Relaxed structures: RbAu3Si

One point defect at a time was put into RbAu3Si: Au-on-Si antisite; Au vacancy; Kr interstitial. The perfect cell has 35 atoms. Its lattice was held, and the atoms relaxed.

A neutral Au-on-Si antisite in RbAu3Si (R3), 35-atom cell, relaxed in r2SCAN:
{"group": "R3", "cell": {"a": 18.012, "c": 8.756}, "sites": [["Au", "3a", 0, 0, 0.5595], ["Au", "9b", 0.02, 0.9187, 0.3133], ["Au", "9b", 0.0332, 0.2927, 0.6965], ["Au", "9b", 0.0644, 0.7273, 0.0174], ["Au", "9b", 0.0896, 0.2169, 0.0303], ["Au", "9b", 0.1413, 0.028, 0.7088], ["Au", "9b", 0.1623, 0.347, 0.365], ["Au", "9b", 0.1761, 0.7227, 0.6949], ["Rb", "3a", 0, 0, 0.9785], ["Rb", "9b", 0.0463, 0.8135, 0.6612], ["Rb", "9b", 0.1447, 0.4293, 0.0118], ["Si", "9b", 0.0504, 0.8058, 0.2502], ["Si", "9b", 0.1415, 0.429, 0.5971]]}

A neutral Au-on-Si antisite in RbAu3Si (R3), 35-atom cell, relaxed in PBEsol:
{"group": "R3", "cell": {"a": 17.942, "c": 8.548}, "sites": [["Au", "3a", 0, 0, 0.4427], ["Au", "9b", 0.0041, 0.6053, 0.3254], ["Au", "9b", 0.0148, 0.4951, 0.9624], ["Au", "9b", 0.0259, 0.139, 0.2848], ["Au", "9b", 0.0549, 0.8409, 0.9691], ["Au", "9b", 0.0755, 0.3755, 0.9653], ["Au", "9b", 0.1014, 0.0813, 0.6926], ["Au", "9b", 0.2071, 0.4499, 0.6432], ["Rb", "3a", 0, 0, 0.0212], ["Rb", "9b", 0.0477, 0.2363, 0.6509], ["Rb", "9b", 0.146, 0.7102, 0.0102], ["Si", "9b", 0.0473, 0.2389, 0.064], ["Si", "9b", 0.1402, 0.7204, 0.4184]]}

A neutral Au vacancy in RbAu3Si (R3), 35-atom cell, relaxed in r2SCAN:
34
Lattice="0 0 -8.7556 3.4039 -9.8262 2.9185 -10.2117 1.9652 2.9185" pbc="T T T"
Rb -0.11 0.011 -8.573
Au -5.054 -1.039 -6
Rb 0.037 -3.776 -5.872
Au -3.407 -4.222 -5.621
Au 1.849 -6.642 -5.488
Au -1.386 -0.787 -5.511
Si -6.33 -0.278 -4.072
Si -3.376 -5.9 -3.583
Au 1.491 -4.808 -2.916
Rb -3.449 -1.938 -2.937
Rb -0.095 -7.833 -2.813
Au -5.388 -4.774 -2.791
Au -6.83 -2.239 -2.734
Au -0.11 -2.19 -2.651
Au -3.528 -8.134 -2.644
Au -1.521 -4.693 -2.601
Si 0.264 -4.075 -0.853
Si -6.659 -3.986 -0.731
Si 3.3 -9.744 -0.59
Au -1.838 -2.979 -0.08
Rb -6.962 0.097 -0.147
Rb -3.591 -6.02 0.068
Au -1.482 -8.697 0.188
Au -0.077 -6.183 0.288
Au -4.87 -2.739 0.295
Au -3.582 -0.209 0.337
Au 1.385 -8.657 0.365
Au -6.924 -6.159 0.354
Si -2.949 -2.159 1.964
Si -0.06 -7.812 2.312
Rb -6.889 -3.897 2.95
Au -2.008 -6.674 3.138
Au -8.234 -0.769 3.107
Au -4.965 -6.663 3.249

A neutral Au vacancy in RbAu3Si (R3), 35-atom cell, relaxed in PBEsol:
34
Lattice="0 0 -8.548 3.3907 -9.788 2.8493 -10.172 1.9576 2.8493" pbc="T T T"
Rb -0.106 0.004 -8.328
Au -5.05 -1.034 -5.873
Rb 0.014 -3.741 -5.751
Au -3.429 -4.198 -5.495
Au 1.841 -6.598 -5.333
Au -1.4 -0.778 -5.32
Si -6.298 -0.277 -3.937
Si -3.302 -5.902 -3.512
Au 1.506 -4.8 -2.926
Rb -3.463 -1.933 -2.863
Au -5.359 -4.778 -2.802
Rb -0.117 -7.803 -2.75
Au -3.495 -8.122 -2.582
Au -6.834 -2.239 -2.63
Au -0.131 -2.19 -2.565
Au -1.492 -4.668 -2.539
Si 0.312 -4.076 -0.858
Si -6.573 -4.013 -0.732
Si 3.316 -9.71 -0.533
Au -1.809 -2.961 -0.115
Rb -6.961 0.114 -0.132
Rb -3.613 -5.99 0.042
Au -1.488 -8.637 0.234
Au 1.368 -8.616 0.327
Au -0.119 -6.149 0.294
Au -4.829 -2.737 0.304
Au -3.575 -0.226 0.31
Au -6.925 -6.137 0.383
Si -2.918 -2.137 1.916
Si -0.027 -7.792 2.262
Rb -6.898 -3.869 2.87
Au -2.005 -6.636 2.983
Au -8.172 -0.772 3.036
Au -4.952 -6.595 3.22

A neutral Kr interstitial in RbAu3Si (R3), 35-atom cell, relaxed in r2SCAN:
36
Lattice="0 0 -8.7556 3.4039 -9.8262 2.9185 -10.2117 1.9652 2.9185" pbc="T T T"
Au 1.268 -4.45 -7.264
Si -3.014 -2.036 -6.633
Au -5.118 -0.955 -6.313
Au -3.436 -4.141 -5.535
Rb 3.283 -9.548 -5.449
Au 1.8 -6.451 -5.44
Au -1.595 -0.554 -5.347
Rb -0.361 -3.676 -4.842
Si -6.204 -0.342 -4.32
Si -3.477 -5.651 -3.422
Rb -3.337 -1.884 -2.93
Kr -8.677 0.922 -2.859
Au -3.436 -7.989 -2.848
Rb -0.028 -7.665 -2.84
Au -6.743 -2.128 -2.796
Au -5.401 -4.579 -2.51
Au 0.108 -1.828 -2.161
Au -1.646 -4.901 -2.026
Si 0.05 -3.862 -0.558
Si -6.88 -3.819 -0.603
Si 3.112 -9.532 -0.363
Rb -6.773 0.268 -0.351
Au -1.585 -8.576 -0.166
Au -1.937 -2.657 0.068
Au -4.909 -2.597 0.078
Au -3.488 -0.116 0.195
Au -0.393 -6.217 0.343
Rb -3.745 -5.863 0.306
Au -7.046 -5.981 0.534
Au 1.195 -8.558 0.62
Au -8.536 -2.49 0.552
Si -0.166 -7.603 2.476
Au -8.022 -0.565 2.718
Rb -6.653 -3.956 3.002
Au -2.118 -6.607 3.369
Au -5.015 -6.702 3.467

A neutral Kr interstitial in RbAu3Si (R3), 35-atom cell, relaxed in PBEsol:
36
Lattice="0 0 -8.548 3.3907 -9.788 2.8493 -10.172 1.9576 2.8493" pbc="T T T"
Au 1.385 -4.461 -7.029
Si -3.098 -2.029 -6.476
Au -5.141 -0.859 -6.159
Rb 3.29 -9.57 -5.355
Au -3.474 -4.15 -5.403
Au 1.826 -6.525 -5.335
Au -1.615 -0.541 -5.268
Rb -0.429 -3.658 -4.85
Si -6.173 -0.3 -4.11
Si -3.414 -5.631 -3.285
Rb -3.322 -1.871 -2.904
Au -3.339 -7.988 -2.787
Kr -8.661 0.894 -2.811
Rb -0.029 -7.628 -2.746
Au -6.654 -2.128 -2.603
Au -5.393 -4.613 -2.448
Au 0.059 -1.884 -2.156
Au -1.556 -4.811 -1.991
Si -6.91 -3.795 -0.575
Si 3.144 -9.514 -0.374
Si 0.074 -3.784 -0.437
Rb -6.808 0.285 -0.32
Au -1.524 -8.535 -0.013
Au -4.911 -2.562 0.014
Au -1.982 -2.643 0.041
Au -3.486 -0.138 0.146
Au -0.354 -6.131 0.337
Rb -3.72 -5.86 0.269
Au -7.026 -5.982 0.488
Au -8.626 -2.483 0.496
Au 1.252 -8.49 0.586
Si -0.198 -7.596 2.386
Au -7.972 -0.567 2.674
Rb -6.603 -3.914 2.881
Au -2.132 -6.597 3.293
Au -4.981 -6.637 3.394
